Monoclinic Mg2VI6 from first principles

The starting structure is a calculated one from the Alexandria database (agm005758033).

How was it computed?
Our DFT code relaxed the cell in r2SCAN+D3(BJ), with our DFT code's soft PAW datasets, plane waves to 500 eV, Gaussian smearing of 0.02 eV. That geometry also served for the hybrid HSE06+D3(BJ) (our DFT code). A copy was also relaxed with rVV10 (our DFT code).

Computing times, on virtual CPUs of a shared AMD EPYC server
Method | k-points | One run
r2SCAN+D3(BJ) (our DFT code) | 6×3×6 | 1.7 min on 2 CPUs
r2SCAN+D3(BJ) (VASP) | 6×3×6 | not given
rVV10 (our DFT code) | 6×3×6 | 84 s on 2 CPUs
r2SCAN+rVV10 (our DFT code) | 6×3×6 | 66 s on 4 CPUs
r2SCAN+SOC (VASP) | 6×3×6 | not given
HSE12 (our DFT code) | 4×2×4 | 75 s on 4 CPUs
HSE06+D3(BJ) (our DFT code) | 4×2×4 | 1.7 min on 4 CPUs
PBEsol+DMFT (w2dynamics) | 8×4×8 | not given
One run is the wall time to compute the 9-atom cell from scratch, at fixed geometry with those k-points, plus any analysis of its bands, orbitals and charges, which differs between methods. Semilocal runs correct the energies, forces and stresses of HSE12 (our DFT code) and HSE06+D3(BJ) (our DFT code) for a coarse k-mesh, and a single run's time leaves them out. DMFT's k-points and times are for primitive cells, which can have fewer atoms, and one run covers its bands and all the iterations of its loop.

Spin-orbit coupling is left out of the properties listed below, though the crystal holds I. The formation energy's elemental references include the I2 molecule. The HSE06+D3(BJ) k-mesh is coarse, which can put its gap about 0.05 eV off. Bulk Mg2VI6 was computed with parallel spins. At its relaxed geometry under rVV10, the lower of two antiparallel starts ends within 15 meV per magnetic atom, so the true order is left open.

Where are the atoms?
{"space_group": "C2/m (No. 12)", "abc_angstrom": [18.141, 4.129, 8.371], "angles": [90, 104.41, 90], "sites": [["Mg", "4i", 0.6665, 0, 0.3323], ["V", "2a", 0, 0, 0], ["I", "4i", 0.1625, 0, 0.0854], ["I", "4i", 0.1677, 0, 0.579], ["I", "4i", 0.5011, 0, 0.2369]]}

What does the calculation predict?
Property | r2SCAN+D3(BJ) | HSE06+D3(BJ) | rVV10
Band gap (eV) | 2.20 | 3.74 | 1.32
Formation energy (eV/atom) | −1.342 | n/a | −1.201
Spin moment per atom (μB) | 0.33 | 0.33 | 0.33
Volume per atom (Å³) | 33.74 | n/a | 33.95
Bulk modulus (GPa) | n/a | n/a | 21

In r2SCAN+D3(BJ) the valence edge is mainly V d; the conduction edge is mainly V d. Dynamical mean-field theory (PBEsol+DMFT in w2dynamics; U = 5.8 eV and J = 0.64 eV on V d; a static U of 3 eV on I p) describes the paramagnet at 600 K. Such results depend on U and J, and a gap is typically 0.6 eV off. The paramagnet is an insulator, whose states are 91% V d just below the gap and 79% just above. It has a gap of about 2.1 eV and unscreened d moments of up to 3.0 μB.

What is known of its stability?
At 0 K, rVV10 finds no imaginary vibration at the zone centre.